Relaxed structures: RhAg3Cu4

Biaxial strain was applied to RhAg3Cu4 in the (001) plane. Positive strain is tensile. Indices refer to the conventional cell of the ordered crystal (P2/m). The atoms and the rest of the lattice relaxed, so that the only stress is the imposed one.

RhAg3Cu4 (P2/m), relaxed in r2SCAN:
{"group": "P2/m", "cell": {"a": 4.713, "b": 2.705, "c": 8.932, "beta": 99.61}, "sites": [["Ag", "1g", 0.5, 0, 0.5], ["Ag", "2m", 0.2542, 0, 0.7603], ["Cu", "1a", 0, 0, 0], ["Cu", "1e", 0.5, 0.5, 0], ["Cu", "2n", 0.2393, 0.5, 0.2346], ["Rh", "1f", 0, 0.5, 0.5]]}

RhAg3Cu4 (P2/m), +0.8% biaxial strain in the (001) plane, relaxed in r2SCAN:
{"group": "P2/m", "cell": {"a": 4.75, "b": 2.727, "c": 8.875, "beta": 99.71}, "sites": [["Ag", "1g", 0.5, 0, 0.5], ["Ag", "2m", 0.2543, 0, 0.7604], ["Cu", "1a", 0, 0, 0], ["Cu", "1e", 0.5, 0.5, 0], ["Cu", "2n", 0.2387, 0.5, 0.2348], ["Rh", "1f", 0, 0.5, 0.5]]}

RhAg3Cu4 (P2/m), +0.8% biaxial strain in the (001) plane, relaxed in PBEsol:
{"group": "P2/m", "cell": {"a": 4.714, "b": 2.708, "c": 8.812, "beta": 99.79}, "sites": [["Ag", "1g", 0.5, 0, 0.5], ["Ag", "2m", 0.2536, 0, 0.7602], ["Cu", "1a", 0, 0, 0], ["Cu", "1e", 0.5, 0.5, 0], ["Cu", "2n", 0.2403, 0.5, 0.2364], ["Rh", "1f", 0, 0.5, 0.5]]}

RhAg3Cu4 (P2/m), +1.6% biaxial strain in the (001) plane, relaxed in r2SCAN:
{"group": "P2/m", "cell": {"a": 4.788, "b": 2.748, "c": 8.816, "beta": 99.8}, "sites": [["Ag", "1g", 0.5, 0, 0.5], ["Ag", "2m", 0.2543, 0, 0.7606], ["Cu", "1a", 0, 0, 0], ["Cu", "1e", 0.5, 0.5, 0], ["Cu", "2n", 0.2381, 0.5, 0.2351], ["Rh", "1f", 0, 0.5, 0.5]]}

RhAg3Cu4 (P2/m), +1.6% biaxial strain in the (001) plane, relaxed in PBEsol:
{"group": "P2/m", "cell": {"a": 4.752, "b": 2.729, "c": 8.755, "beta": 99.89}, "sites": [["Ag", "1g", 0.5, 0, 0.5], ["Ag", "2m", 0.2537, 0, 0.7604], ["Cu", "1a", 0, 0, 0], ["Cu", "1e", 0.5, 0.5, 0], ["Cu", "2n", 0.2397, 0.5, 0.2366], ["Rh", "1f", 0, 0.5, 0.5]]}

RhAg3Cu4 (P2/m), +2.4% biaxial strain in the (001) plane, relaxed in r2SCAN:
{"group": "P2/m", "cell": {"a": 4.826, "b": 2.77, "c": 8.757, "beta": 99.9}, "sites": [["Ag", "1g", 0.5, 0, 0.5], ["Ag", "2m", 0.2543, 0, 0.7608], ["Cu", "1a", 0, 0, 0], ["Cu", "1e", 0.5, 0.5, 0], ["Cu", "2n", 0.2374, 0.5, 0.2353], ["Rh", "1f", 0, 0.5, 0.5]]}

RhAg3Cu4 (P2/m), +2.4% biaxial strain in the (001) plane, relaxed in PBEsol:
{"group": "P2/m", "cell": {"a": 4.789, "b": 2.751, "c": 8.698, "beta": 100.0}, "sites": [["Ag", "1g", 0.5, 0, 0.5], ["Ag", "2m", 0.2536, 0, 0.7606], ["Cu", "1a", 0, 0, 0], ["Cu", "1e", 0.5, 0.5, 0], ["Cu", "2n", 0.2391, 0.5, 0.2367], ["Rh", "1f", 0, 0.5, 0.5]]}

RhAg3Cu4 (P2/m), +2.4% biaxial strain in the (001) plane, other dimensions held, relaxed in r2SCAN:
{"group": "P2/m", "cell": {"a": 4.826, "b": 2.77, "c": 8.938, "beta": 99.84}, "sites": [["Ag", "1g", 0.5, 0, 0.5], ["Ag", "2m", 0.254, 0, 0.7602], ["Cu", "1a", 0, 0, 0], ["Cu", "1e", 0.5, 0.5, 0], ["Cu", "2n", 0.2373, 0.5, 0.2345], ["Rh", "1f", 0, 0.5, 0.5]]}

RhAg3Cu4 (P2/m), +2.4% biaxial strain in the (001) plane, other dimensions held, relaxed in PBEsol:
{"group": "P2/m", "cell": {"a": 4.789, "b": 2.751, "c": 8.874, "beta": 99.92}, "sites": [["Ag", "1g", 0.5, 0, 0.5], ["Ag", "2m", 0.2534, 0, 0.76], ["Cu", "1a", 0, 0, 0], ["Cu", "1e", 0.5, 0.5, 0], ["Cu", "2n", 0.2391, 0.5, 0.2363], ["Rh", "1f", 0, 0.5, 0.5]]}
